Relaxed structures: TiN

In TiN, one Ti atom in 16 was replaced by W or Bi. All runs used one cell of 32 atoms, in which the atoms and the lattice relaxed.

W substituting for Ti in TiN (Fm-3m), 1 in 16, relaxed in PBE (Quantum ESPRESSO):
{"group": "Im-3m", "cell": {"a": 8.506}, "sites": [["N", "8c", 0.25, 0.25, 0.25], ["N", "12d", 0, 0.25, 0.5], ["N", "12e", 0, 0, 0.253], ["Ti", "6b", 0, 0, 0.5], ["Ti", "24h", 0, 0.2508, 0.2508], ["W", "2a", 0, 0, 0]]}

Bi substituting for Ti in TiN (Fm-3m), 1 in 16, relaxed in PBE (Quantum ESPRESSO):
{"group": "Im-3m", "cell": {"a": 8.635}, "sites": [["Bi", "2a", 0, 0, 0], ["N", "8c", 0.25, 0.25, 0.25], ["N", "12d", 0, 0.25, 0.5], ["N", "12e", 0, 0, 0.2653], ["Ti", "6b", 0, 0, 0.5], ["Ti", "24h", 0, 0.2583, 0.2583]]}
